Relaxed structures: GaAlAs2

Films of GaAlAs2 with (11-20) faces were cut to different thicknesses. Each has the bulk's composition, and bare surfaces. Indices refer to the conventional cell of the ordered crystal (R3m). On the cubic axes of the simpler crystal in which Al and Ga aren't told apart, (11-20) is of the type {110}. The in-plane lattice was held at the bulk's, and all atoms relaxed.

The (11-20) surface of GaAlAs2 (R3m), 6.1 Å film, relaxed in r2SCAN (VASP):
12
Lattice="6.9473 0.0005 0 -2.3172 6.551 0 0 0 17.0585" pbc="T T F"
As 3.459 2.462 6.305
As -1.174 5.745 6.295
Al 3.305 0.119 6.906
Ga 5.611 3.403 6.894
As 0.168 2.348 8.529
Al 2.525 3.119 8.529
As 2.479 5.605 8.529
Ga -2.108 6.416 8.529
Al 3.305 0.119 10.152
Ga 5.611 3.403 10.165
As 3.459 2.462 10.754
As -1.174 5.745 10.764

The (11-20) surface of GaAlAs2 (R3m), 8.1 Å film, relaxed in r2SCAN (VASP):
16
Lattice="6.9473 0.0005 0 -2.3172 6.551 0 0 0 19.0878" pbc="T T F"
As 3.462 2.465 6.289
As -1.183 5.746 6.298
Al 3.244 0.162 7.02
Ga 5.571 3.431 6.996
Al 2.45 3.184 8.411
Ga -2.198 6.467 8.431
As 0.121 2.381 8.583
As 2.422 5.646 8.595
As 3.58 2.371 10.493
As -1.038 5.657 10.504
Ga -1.039 3.192 10.657
Al 1.292 6.459 10.676
Ga 6.729 0.155 12.092
Al 2.086 3.437 12.068
As -0.025 2.47 12.789
As 2.304 5.741 12.798

The (11-20) surface of GaAlAs2 (R3m), 10.1 Å film, relaxed in r2SCAN (VASP):
20
Lattice="6.9473 0.0005 0 -2.3172 6.551 0 0 0 21.117" pbc="T T F"
As 3.425 2.489 6.326
As -1.214 5.767 6.326
Al 3.224 0.175 7.006
Ga 5.541 3.45 6.997
Al 2.433 3.192 8.471
Ga -2.204 6.476 8.484
As 0.107 2.387 8.56
As 2.42 5.652 8.553
As 3.529 2.406 10.559
Ga -1.084 3.22 10.559
As -1.083 5.691 10.559
Al 1.259 6.487 10.559
As 0.107 2.387 12.557
Al 2.433 3.192 12.646
As 2.42 5.652 12.564
Ga -2.204 6.476 12.633
Al 3.224 0.175 14.111
Ga 5.541 3.45 14.12
As 3.425 2.489 14.791
As -1.214 5.767 14.791

The (11-20) surface of GaAlAs2 (R3m), 10.1 Å film, relaxed in PBE (GPAW):
20
Lattice="7.0426 -0.0001 0 -2.3496 6.6426 0 0 0 21.117" pbc="T T F"
As -1.228 5.86 6.249
As 3.458 2.522 6.27
Ga 5.616 3.503 6.948
Al 3.256 0.183 6.988
Al 2.473 3.23 8.446
Ga -2.23 6.563 8.447
As 0.12 2.421 8.53
As 2.449 5.723 8.531
As 3.575 2.432 10.559
Ga -1.093 3.261 10.559
As -1.092 5.771 10.559
Al 1.275 6.575 10.559
As 0.12 2.421 12.587
As 2.449 5.723 12.586
Al 2.473 3.23 12.671
Ga -2.23 6.563 12.67
Al 3.256 0.183 14.129
Ga 5.616 3.503 14.169
As 3.458 2.522 14.847
As -1.228 5.86 14.868

The (11-20) surface of GaAlAs2 (R3m), 12.2 Å film, relaxed in r2SCAN (VASP):
24
Lattice="6.9473 0.0005 0 -2.3172 6.551 0 0 0 23.1463" pbc="T T F"
As 3.421 2.494 6.324
As -1.224 5.774 6.333
Al 3.21 0.185 7.027
Ga 5.529 3.46 7.019
Al 2.414 3.207 8.455
Ga -2.231 6.492 8.477
As 0.092 2.4 8.59
As 2.397 5.664 8.588
As 3.532 2.407 10.524
As -1.09 5.691 10.537
Ga -1.091 3.226 10.608
Al 1.24 6.497 10.61
Al 2.399 3.222 12.536
Ga -2.249 6.501 12.538
As 0.069 2.415 12.61
As 2.373 5.683 12.622
As 3.556 2.389 14.558
As -1.066 5.675 14.557
Ga -1.072 3.217 14.669
Al 1.256 6.483 14.691
Ga 6.687 0.184 16.127
Al 2.051 3.461 16.119
As -0.065 2.499 16.813
As 2.262 5.769 16.822
